BaSeBr (Immm)

This crystal was built from BaSBr (Immm) by replacing S by Se.

Structure relaxed by HSE06 in the program VASP. Also run on that structure: r2SCAN+D4 (VASP). Relaxed separately: r2SCAN (VASP) and the machine-learned potential PET-OMAD-S.

Computing times, on virtual CPUs of a shared AMD EPYC server
Method | k-points | One run
HSE06 (VASP) | 4×4×4 | 10 min on 16 CPUs
r2SCAN (VASP) | 6×6×6 | 4.4 min on 2 CPUs
r2SCAN+D4 (VASP) | 6×6×6 | 5.8 min on 2 CPUs
MS1 (VASP) | 6×6×6 | 4.4 min on 2 CPUs
r2SCANh (VASP) | 3×3×3 | 3 min on 6 CPUs
PET-OMAD-S | n/a | under 1 s on 1 CPU
One run is the wall time to compute the 6-atom cell from scratch, at fixed geometry with those k-points, plus any analysis of its bands, orbitals and charges, which differs between methods. Semilocal runs correct the energies, forces and stresses of HSE06 (VASP) for a coarse k-mesh, and a single run's time leaves them out.

The formation energy's elemental references include the Br2 molecule. The HSE06 k-mesh is coarse, which can put its gap about 0.05 eV off.

The crystal is orthorhombic (Immm). Its primitive cell in POSCAR format:
BaSeBr
1.0
-4.6383 0 0
0 6.2177 0
2.3191 -3.1089 -7.7281
Se Br Ba
2 2 2
Direct
0 0.3079 0
0 0.6921 0
0.2863 0.7863 0.5727
0.7137 0.2137 0.4273
0.6364 0.6364 0.2729
0.3636 0.3636 0.7271

Ba has 4 Br at 3.28 to 3.33 and 4 Se at 3.35 Å.

Band gap (eV): HSE06 gives 2.72, r2SCAN gives 1.93, r2SCAN+D4 gives 2.02
Formation energy (eV/atom): HSE06 gives −2.042, r2SCAN gives −2.144, PET-OMAD-S gives −1.855
Volume per atom (Å³): HSE06 gives 37.15, r2SCAN gives 36.98, PET-OMAD-S gives 35.30
Bulk modulus (GPa): PET-OMAD-S gives 23
Harmonic-mean electron mass (m_e): r2SCAN gives 0.551
Harmonic-mean hole mass (m_e): r2SCAN gives 1.98
Highest TO phonon at Γ (cm⁻¹): PET-OMAD-S gives 274

In HSE06 the gap is indirect; the valence edge is mainly Se p; the conduction edge is mainly Se p.

At 0 K, PBEsol in the program GPAW finds almost no stiffness against one strain, though PBEsol in the program VASP finds no imaginary vibration at the zone centre.